Relaxed structures: Ta2Mo

Films of Ta2Mo with (100) faces were cut to different thicknesses. Each has the bulk's composition, and bare surfaces. Indices refer to the conventional cell of the ordered crystal (C2/m). On the cubic axes of the simpler crystal in which Mo and Ta aren't told apart, (100) is of the type {211}. The in-plane lattice was held at the bulk's, and all atoms relaxed.

The (100) surface of Ta2Mo (C2/m), 4.0 Å film, relaxed in r2SCAN:
6
Lattice="5.6079 0 0 0 4.5428 0 0 0 15.7661" pbc="T T F"
Ta 0.321 0 6.651
Mo 3.133 0 6.774
Ta 4.229 2.271 7.775
Ta 1.364 2.271 7.991
Mo 2.46 0 8.992
Ta 5.272 0 9.115

The (100) surface of Ta2Mo (C2/m), 4.0 Å film, relaxed in PBEsol:
6
Lattice="5.5679 0 0 0 4.5151 0 0 0 15.7661" pbc="T T F"
Ta 0.332 0 6.657
Mo 3.124 0 6.78
Ta 4.196 2.258 7.782
Ta 1.357 2.258 7.984
Mo 2.429 0 8.987
Ta 5.221 0 9.109

The (100) surface of Ta2Mo (C2/m), 8.0 Å film, relaxed in r2SCAN:
12
Lattice="5.6079 0 0 0 4.5428 0 0 0 19.77" pbc="T T F"
Ta 0.249 0 6.658
Mo 3.063 0 6.778
Ta 4.206 2.271 7.79
Ta 1.395 2.271 7.904
Mo 2.335 0 9.175
Ta 5.152 0 9.251
Ta 3.237 2.271 10.519
Mo 0.446 2.271 10.595
Ta 1.386 0 11.866
Ta 4.182 0 11.98
Mo 5.326 2.271 12.992
Ta 2.532 2.271 13.112

The (100) surface of Ta2Mo (C2/m), 8.0 Å film, relaxed in PBEsol:
12
Lattice="5.5679 0 0 0 4.5151 0 0 0 19.77" pbc="T T F"
Ta 0.267 0 6.677
Mo 3.061 0 6.801
Ta 4.178 2.258 7.813
Ta 1.391 2.258 7.91
Mo 2.315 0 9.186
Ta 5.114 0 9.257
Ta 3.215 2.258 10.513
Mo 0.446 2.258 10.584
Ta 1.37 0 11.86
Ta 4.151 0 11.958
Mo 5.268 2.258 12.969
Ta 2.494 2.258 13.093

The (100) surface of Ta2Mo (C2/m), 12.0 Å film, relaxed in r2SCAN:
18
Lattice="5.6079 0 0 0 4.5428 0 0 0 23.774" pbc="T T F"
Ta 0.222 0 6.642
Mo 3.057 0 6.78
Ta 4.19 2.271 7.763
Ta 1.369 2.271 7.896
Mo 2.318 0 9.168
Ta 5.13 0 9.246
Ta 3.212 2.271 10.509
Mo 0.414 2.271 10.579
Ta 1.394 0 11.818
Ta 4.183 0 11.956
Mo 5.163 2.271 13.195
Ta 2.365 2.271 13.265
Ta 0.447 0 14.528
Mo 3.259 0 14.606
Ta 4.208 2.271 15.878
Ta 1.387 2.271 16.011
Mo 2.52 0 16.994
Ta 5.355 0 17.132

The (100) surface of Ta2Mo (C2/m), 12.0 Å film, relaxed in PBEsol:
18
Lattice="5.5679 0 0 0 4.5151 0 0 0 23.774" pbc="T T F"
Ta 0.239 0 6.684
Mo 3.041 0 6.817
Ta 4.151 2.258 7.806
Ta 1.358 2.258 7.922
Mo 2.291 0 9.199
Ta 5.085 0 9.266
Ta 3.187 2.258 10.521
Mo 0.41 2.258 10.589
Ta 1.383 0 11.827
Ta 4.155 0 11.947
Mo 5.127 2.258 13.185
Ta 2.35 2.258 13.253
Ta 0.452 0 14.508
Mo 3.247 0 14.575
Ta 4.179 2.258 15.852
Ta 1.386 2.258 15.968
Mo 2.497 0 16.957
Ta 5.299 0 17.09

The (100) surface of Ta2Mo (C2/m), 16.0 Å film, relaxed in r2SCAN:
24
Lattice="5.6079 0 0 0 4.5428 0 0 0 27.7779" pbc="T T F"
Ta 0.214 0 6.619
Mo 3.059 0 6.763
Ta 4.194 2.271 7.755
Ta 1.37 2.271 7.876
Mo 2.315 0 9.147
Ta 5.126 0 9.238
Ta 3.207 2.271 10.496
Mo 0.406 2.271 10.557
Ta 1.386 0 11.785
Ta 4.175 0 11.953
Mo 5.148 2.271 13.191
Ta 2.352 2.271 13.261
Ta 0.414 0 14.516
Mo 3.225 0 14.587
Ta 4.198 2.271 15.825
Ta 1.379 2.271 15.992
Mo 2.359 0 17.221
Ta 5.166 0 17.282
Ta 3.247 2.271 18.54
Mo 0.451 2.271 18.631
Ta 1.395 0 19.902
Ta 4.18 0 20.023
Mo 5.314 2.271 21.014
Ta 2.552 2.271 21.159

The (100) surface of Ta2Mo (C2/m), 16.0 Å film, relaxed in PBEsol:
24
Lattice="5.5679 0 0 0 4.5151 0 0 0 27.7779" pbc="T T F"
Ta 0.243 0 6.676
Mo 3.052 0 6.819
Ta 4.165 2.258 7.812
Ta 1.37 2.258 7.918
Mo 2.298 0 9.195
Ta 5.092 0 9.27
Ta 3.192 2.258 10.524
Mo 0.411 2.258 10.584
Ta 1.376 0 11.816
Ta 4.151 0 11.958
Mo 5.109 2.258 13.201
Ta 2.331 2.258 13.261
Ta 0.414 0 14.517
Mo 3.205 0 14.577
Ta 4.163 2.258 15.82
Ta 1.37 2.258 15.962
Mo 2.335 0 17.194
Ta 5.121 0 17.254
Ta 3.222 2.258 18.508
Mo 0.447 2.258 18.583
Ta 1.375 0 19.86
Ta 4.148 0 19.966
Mo 5.262 2.258 20.959
Ta 2.503 2.258 21.102
